SrPbFeTaO6 (F-43m)

This crystal was built from Sr2FeNbO6 (Fm-3m) by replacing 50% of the Sr by Pb in an ordered pattern, then replacing Nb by Ta.

How was it computed?
The geometry is from r2SCAN (our DFT code, 500 eV cutoff) under symmetry constraints. Values from the hybrid HSE06 (our DFT code) and PBEsol (our DFT code) follow a separate relaxation.

Computing times, on virtual CPUs of a shared AMD EPYC server
Method | k-points | One run
r2SCAN (our DFT code) | 7×7×7 | 54 s on 1 CPU
PBEsol (our DFT code) | 7×7×7 | 32 s on 1 CPU
OFR2 (VASP) | 7×7×7 | not given
SCAN (VASP) | 7×7×7 | not given
HSE06 (our DFT code) | 7×7×7 | 83 s on 8 CPUs
PBEsol+DMFT (w2dynamics) | 12×12×12 | not given
One run is the wall time to compute the 10-atom cell from scratch, at fixed geometry with those k-points, plus any analysis of its bands, orbitals and charges, which differs between methods. DMFT's k-points and times are for primitive cells, which can have fewer atoms, and one run covers its bands and all the iterations of its loop.

Spin-orbit coupling is left out of the properties listed below, though the crystal holds Pb. Bulk SrPbFeTaO6 was computed with parallel spins. At its relaxed geometry under PBEsol, the lower of two antiparallel starts ends about 55 meV per magnetic atom lower, so the moment, gap and stability given are not the ground state's.

Where are the atoms?
The crystal is cubic (F-43m). Its primitive cell in extended XYZ format, in Å:
10
Lattice="0 3.9893 3.9893 3.9893 0 3.9893 3.9893 3.9893 0" pbc="T T T"
O 2.01 3.989 3.989
O 5.969 3.989 3.989
O 3.989 2.01 3.989
O 3.989 5.969 3.989
O 3.989 3.989 2.01
O 3.989 3.989 5.969
Fe 0 0 0
Pb 1.995 1.995 1.995
Sr 5.984 5.984 5.984
Ta 3.989 3.989 3.989

What does the calculation predict?
Property | r2SCAN | HSE06 | PBEsol
Band gap (eV) | 1.16 | 3.00 | 0.00
Formation energy (eV/atom) | −2.472 | −2.347 | −2.220
Spin moment per atom (μB) | 0.50 | 0.50 | 0.49
Volume per atom (Å³) | 12.70 | 12.65 | 12.55

In r2SCAN the valence edge is mainly O p and Fe d; the conduction edge is mainly Fe d. Dynamical mean-field theory (PBEsol+DMFT in w2dynamics; U = 7.2 eV and J = 0.82 eV on Fe d; a static U of 8 eV on O p) describes the paramagnet at 600 K. Such results depend on U and J, and a gap is typically 0.6 eV off. The paramagnet is an insulator, whose states are 44% Fe d just below the gap and 22% just above. It has a gap of about 3.0 eV and unscreened d moments of up to 4.7 μB.

What is known of its stability?
At 0 K, r2SCAN finds it unstable in this magnetic order.